Trigonal Pb3Ge2O7 from first principles

This crystal was modelled from Pb3Si2O7 (R-3c) by replacing Si by Ge.

Structure relaxed by PBEsol in our DFT code. Also run on that structure: the hybrid HSE06 (our DFT code) and r2SCAN (VASP). Relaxed separately: the machine-learned potential SevenNet-0.

Computing times, on virtual CPUs of a shared AMD EPYC server
Method | k-points | One run
PBEsol (our DFT code) | 3×3×3 | 78 s on 6 CPUs
r2SCAN (VASP) | 3×3×3 | not given
MS-PBEl (VASP) | 3×3×3 | not given
HSE06 (our DFT code) | 2×2×2 | 65 s on 12 CPUs
SevenNet-0 | n/a | under 1 s on 1 CPU
One run is the wall time to compute the 72-atom cell from scratch, at fixed geometry with those k-points, plus any analysis of its bands, orbitals and charges, which differs between methods.

Spin-orbit coupling is left out of the properties listed below, though the crystal holds Pb.

Property | Method and value
Band gap (eV) | PBEsol gives 2.32, HSE06 gives 3.36, r2SCAN gives 2.74
Formation energy (eV/atom) | PBEsol gives −1.465, SevenNet-0 gives −1.489
Volume per atom (Å³) | PBEsol gives 17.10, SevenNet-0 gives 18.50
Bulk modulus (GPa) | PBEsol gives 23, SevenNet-0 gives 20
Harmonic-mean electron mass (m_e) | PBEsol gives 0.822, r2SCAN gives 0.810
Harmonic-mean hole mass (m_e) | PBEsol gives 1.47, r2SCAN gives 1.52
Shear modulus (GPa) | PBEsol gives 11, SevenNet-0 gives 9
Debye temperature from elasticity (K) | PBEsol gives 158, SevenNet-0 gives 144
Highest TO phonon at Γ (cm⁻¹) | PBEsol gives 777, SevenNet-0 gives 746

In PBEsol the gap is direct; the valence edge is mainly O p and Pb s; the conduction edge is mainly Pb p.

At 0 K, PBEsol finds no imaginary vibration at the zone centre.

The crystal is trigonal, R-3c (No. 167, hexagonal axes), with a = 10.396 Å, c = 39.457 Å. Its sites are O 36f (0.2838, 0.2010, 0.1051), 36f (0.1513, 0.1998, 0.2090), 36f (0.0362, 0.2581, 0.1538), 18e (0, 0.6001, 1/4); Ge 36f (0.0110, 0.4065, 0.0484); Pb 6a (0, 0, 1/4), 12c (0, 0, 0.1625), 36f (0.2745, 0.2425, 0.0397). Ge has 4 O at 1.74 to 1.80 Å.